Computed properties of Na3InP2 (Ibam)

Na3InP2 was built from K3InP2 (Ibam) by replacing K by Na.

How was it computed?
Structure relaxed by r2SCAN in our DFT code. Also run on that structure: the hybrid HSE06 (our DFT code). Relaxed separately: PBEsol (our DFT code) and the machine-learned potential MACE-MPA-0.

Computing times, on virtual CPUs of a shared AMD EPYC server
Method | k-points | One run
r2SCAN (our DFT code) | 5×5×5 | 58 s on 1 CPU
PBEsol (our DFT code) | 5×5×5 | 30 s on 1 CPU
r2SCAN+D4+SOC (our DFT code) | 5×5×5 | 59 s on 2 CPUs
HLE17 (VASP) | 5×5×5 | not given
HSE06 (our DFT code) | 3×3×3 | 34 s on 2 CPUs
sX-LDA (VASP) | 3×3×3 | not given
MACE-MPA-0 | n/a | under 1 s on 1 CPU
One run is the wall time to compute the 12-atom cell from scratch, at fixed geometry with those k-points, plus any analysis of its bands, orbitals and charges, which differs between methods.

The formation energy's elemental references include orthorhombic P.

What does the calculation predict?
Property | Method and value
Band gap (eV) | r2SCAN gives 1.34, HSE06 gives 1.52, PBEsol gives 0.81
Formation energy (eV/atom) | r2SCAN gives −0.498, PBEsol gives −0.350, MACE-MPA-0 gives −0.357
Volume per atom (Å³) | r2SCAN gives 24.69, PBEsol gives 24.41, MACE-MPA-0 gives 25.50
Bulk modulus (GPa) | PBEsol gives 20
Harmonic-mean electron mass (m_e) | r2SCAN gives 0.158, PBEsol gives 0.115
Harmonic-mean hole mass (m_e) | r2SCAN gives 0.48, PBEsol gives 0.34
Mean electronic permittivity | r2SCAN gives 6.63

In r2SCAN the gap is direct; the valence edge is mainly P p; the conduction edge is mainly Na s and P s.

What is known of its stability?
At 0 K, r2SCAN finds it unstable, with imaginary vibration at the zone centre (down to 29i cm⁻¹).

Where are the atoms?
{"space_group": "Ibam (No. 72)", "abc_angstrom": [6.688, 13.766, 6.437], "angles": [90, 90, 90], "sites": [["P", "8j", 0.2146, 0.392, 0], ["Na", "4a", 0, 0, 0.25], ["Na", "8j", 0.3136, 0.192, 0], ["In", "4b", 0, 0.5, 0.25]]}